Relaxed structures: YScZnIn

In YScZnIn, a fraction x of the Y atoms was replaced by La. Every composition used one cell of 8 atoms with 2 of these sites, and the atoms and the lattice relaxed.

YScZnIn (P42/mmc), relaxed in PBEsol (our DFT code):
{"group": "P4_2/mmc", "cell": {"a": 4.964, "c": 7.137}, "sites": [["In", "2c", 0, 0.5, 0], ["Sc", "2e", 0, 0, 0.25], ["Y", "2f", 0.5, 0.5, 0.25], ["Zn", "2d", 0, 0.5, 0.5]]}

YScZnIn (P42/mmc), relaxed in LDA (GPAW):
{"group": "P4_2/mmc", "cell": {"a": 4.899, "c": 7.039}, "sites": [["In", "2c", 0, 0.5, 0], ["Sc", "2e", 0, 0, 0.25], ["Y", "2f", 0.5, 0.5, 0.25], ["Zn", "2d", 0, 0.5, 0.5]]}

YScZnIn (P42/mmc), relaxed in r2SCAN+SOC (our DFT code):
{"group": "P4_2/mmc", "cell": {"a": 5.019, "c": 7.209}, "sites": [["In", "2c", 0, 0.5, 0], ["Sc", "2e", 0, 0, 0.25], ["Y", "2f", 0.5, 0.5, 0.25], ["Zn", "2d", 0, 0.5, 0.5]]}

YScZnIn (P42/mmc), relaxed in HSE06 (our DFT code):
{"group": "P4_2/mmc", "cell": {"a": 5.026, "c": 7.238}, "sites": [["In", "2c", 0, 0.5, 0], ["Sc", "2e", 0, 0, 0.25], ["Y", "2f", 0.5, 0.5, 0.25], ["Zn", "2d", 0, 0.5, 0.5]]}

YScZnIn (P42/mmc), relaxed in HISS (our DFT code):
{"group": "P4_2/mmc", "cell": {"a": 5.027, "c": 7.208}, "sites": [["In", "2c", 0, 0.5, 0], ["Sc", "2e", 0, 0, 0.25], ["Y", "2f", 0.5, 0.5, 0.25], ["Zn", "2d", 0, 0.5, 0.5]]}

LaYSc2Zn2In2 (P-4m2), relaxed in PBEsol (our DFT code):
{"group": "P-4m2", "cell": {"a": 5.029, "c": 7.316}, "sites": [["In", "2g", 0, 0.5, 0.2625], ["La", "1b", 0.5, 0.5, 0], ["Sc", "1a", 0, 0, 0], ["Sc", "1d", 0, 0, 0.5], ["Y", "1c", 0.5, 0.5, 0.5], ["Zn", "2g", 0, 0.5, 0.7343]]}

LaYSc2Zn2In2 (P-4m2), relaxed in r2SCAN+SOC (our DFT code):
{"group": "P-4m2", "cell": {"a": 5.095, "c": 7.385}, "sites": [["In", "2g", 0, 0.5, 0.2632], ["La", "1b", 0.5, 0.5, 0], ["Sc", "1a", 0, 0, 0], ["Sc", "1d", 0, 0, 0.5], ["Y", "1c", 0.5, 0.5, 0.5], ["Zn", "2g", 0, 0.5, 0.7336]]}

LaYSc2Zn2In2 (P-4m2), relaxed in HSE06 (our DFT code):
{"group": "P-4m2", "cell": {"a": 5.116, "c": 7.387}, "sites": [["In", "2g", 0, 0.5, 0.2629], ["La", "1b", 0.5, 0.5, 0], ["Sc", "1a", 0, 0, 0], ["Sc", "1d", 0, 0, 0.5], ["Y", "1c", 0.5, 0.5, 0.5], ["Zn", "2g", 0, 0.5, 0.7352]]}

LaYSc2Zn2In2 (P-4m2), relaxed in HISS (our DFT code):
{"group": "P-4m2", "cell": {"a": 5.111, "c": 7.39}, "sites": [["In", "2g", 0, 0.5, 0.2633], ["La", "1b", 0.5, 0.5, 0], ["Sc", "1a", 0, 0, 0], ["Sc", "1d", 0, 0, 0.5], ["Y", "1c", 0.5, 0.5, 0.5], ["Zn", "2g", 0, 0.5, 0.7349]]}

LaScZnIn (P42/mmc), unstable to distortion according to a learned potential, relaxed in PBEsol (our DFT code):
{"group": "P4_2/mmc", "cell": {"a": 5.151, "c": 7.31}, "sites": [["In", "2c", 0, 0.5, 0], ["La", "2f", 0.5, 0.5, 0.25], ["Sc", "2e", 0, 0, 0.25], ["Zn", "2d", 0, 0.5, 0.5]]}

LaScZnIn (P42/mmc), unstable to distortion according to a learned potential, relaxed in TM (VASP):
{"group": "P4_2/mmc", "cell": {"a": 5.143, "c": 7.392}, "sites": [["In", "2c", 0, 0.5, 0], ["La", "2f", 0.5, 0.5, 0.25], ["Sc", "2e", 0, 0, 0.25], ["Zn", "2d", 0, 0.5, 0.5]]}

LaScZnIn (P42/mmc), unstable to distortion according to a learned potential, relaxed in HSE06 (our DFT code):
{"group": "P4_2/mmc", "cell": {"a": 5.195, "c": 7.558}, "sites": [["In", "2c", 0, 0.5, 0], ["La", "2f", 0.5, 0.5, 0.25], ["Sc", "2e", 0, 0, 0.25], ["Zn", "2d", 0, 0.5, 0.5]]}

LaScZnIn (P42/mmc), unstable to distortion according to a learned potential, relaxed in HISS (our DFT code):
{"group": "P4_2/mmc", "cell": {"a": 5.18, "c": 7.606}, "sites": [["In", "2c", 0, 0.5, 0], ["La", "2f", 0.5, 0.5, 0.25], ["Sc", "2e", 0, 0, 0.25], ["Zn", "2d", 0, 0.5, 0.5]]}
